Crystal record: Lu2Mn2Ge3Si (Immm)

The starting structure is that of LuNiGe2 (Immm), with Ni replaced by Mn, and the Ge on one of its sites replaced by Si.

Method
VASP relaxed the atoms and the lattice in PBE, with PBE PAW potentials (Si, Mn_pv, Ge_d, Lu_3), a 520 eV cutoff, Gaussian smearing of 0.1 eV and 6×6×6 k-points along the computed cell's own vectors. The spins are collinear and spin–orbit coupling is left out, so no moment has an orbital part. An atom's moment is the part within a sphere round it, so the atoms' moments needn't add up to the cell's. In a test, such moments on V to Ni lay typically 0.2 to 0.4 μB from measured ordered moments. In a test, a search of spin orders like the one below ended with antiparallel spins for three in four known antiferromagnets, and with parallel ones for seven in eight ferromagnets.

Computing times, on virtual CPUs of a shared Intel Xeon server
Method | k-points | Work | Runs | Total CPU time
PBE (VASP) | 6×6×6 | 1 cell of 16 atoms, relaxed | 6 | 6.6 h
A total includes any relaxation, mostly from another method's geometry, and further runs for band edges, spin states, other properties or references, whose cells and meshes can differ.

The PBE formation energy is against the pure elements, each relaxed by the same method, and has no fitted corrections. In a test on known compounds, such values lay typically 0.05 eV per atom from measured enthalpies, and over 0.18 in one case of ten. It doesn't show whether the crystal is stable against other compounds.

Results
Property | Method and value
Net spin moment of the 16-atom cell | PBE gives 8.62 μB
Formation energy | PBE gives −0.382 eV/atom
Volume | PBE gives 17.81 Å³ per atom

In PBE the state given has parallel spins, and no gap or one of under 0.1 eV. Its spins started with sizes of 4 μB on Mn. The crystal was first relaxed from a start with parallel spins, and two other patterns of signs were then tried at that geometry. The first state is the one given. The nearest other had antiparallel spins that cancel, and lay 54 meV per atom of Mn above it. An order that wasn't tried may lie lower. The relaxation kept the symmetry of the atoms and their starting spins. Any distortions of under 0.02 Å were then averaged out.

Structure
The crystal is orthorhombic, Immm (No. 71), with a = 4.326 Å, b = 8.717 Å, c = 15.116 Å. These and the sites are of the conventional cell, and the computed one has 16 atoms.

Element | Site | Position | Spin moment in PBE (μB)
Si | 4j | 0, 1/2, 0.0806 | −0.05
Mn | 8l | 0, 0.2520, 0.1532 | 2.22
Ge | 8l | 0, 0.1533, 0.3116 | −0.05
Ge | 4i | 0, 0, 0.0820 | −0.03
Lu | 4h | 1/2, 0.2427, 0 | −0.05
Lu | 4j | 1/2, 0, 0.2103 | −0.06